Pb2Sn2S2TeSe (C2/m)

This crystal was derived from PbSnSSe (R-3m; itself made from PbSnS2 by substitution) by replacing 50% of the Se by Te in an ordered pattern.

r2SCAN: meta-GGA DFT (VASP), gave the structure
HSE06: hybrid DFT (VASP), at the r2SCAN geometry
PBEsol: plane-wave DFT (GPAW), relaxed for itself
PET-OMat-S: machine-learned potential, relaxed for itself

Computing times, on virtual CPUs of a shared Intel Xeon server
Method | k-points | One run
r2SCAN (VASP) | 6×4×6 | not given
PBEsol (GPAW) | 6×4×6 | 12 min on 8 CPUs
r2SCAN+rVV10 (VASP) | 6×4×6 | not given
HSE06 (VASP) | 3×2×3 | not given
HSE12 (VASP) | 3×2×3 | not given
PET-OMat-S | n/a | under 1 s on 1 CPU
One run is the wall time to compute the 16-atom cell from scratch, at fixed geometry with those k-points, plus any analysis of its bands, orbitals and charges, which differs between methods.

Spin-orbit coupling is left out of the properties listed below, though the crystal holds Pb and Te. The formation energy's elemental references include the S8 molecule.

The crystal is monoclinic, C2/m (No. 12), with a = 27.709 Å, b = 4.302 Å, c = 7.752 Å, β = 95.5°. Its sites are S 4i (0.1898, 0, 0.096), 4i (0.3090, 0, 0.472); Te 4i (0.0708, 0, 0.700); Se 4i (0.5674, 0, 0.185); Sn 4i (0.3686, 0, 0.076), 4i (0.1352, 0, 0.371); Pb 2a (0, 0, 0), 2d (0, 1/2, 1/2), 4i (0.2474, 0, 0.736).

Property | Method and value
Band gap (eV) | r2SCAN gives 0.11, HSE06 gives 0.27, PBEsol gives 0.00
Formation energy (eV/atom) | r2SCAN gives −0.477, PBEsol gives −0.434, PET-OMat-S gives −0.436
Volume per atom (Å³) | r2SCAN gives 28.74, PBEsol gives 26.97, PET-OMat-S gives 28.85
Bulk modulus (GPa) | PET-OMat-S gives 31

At 0 K, PET-OMat-S finds it unstable, with imaginary vibration at the zone centre (down to 31i cm⁻¹).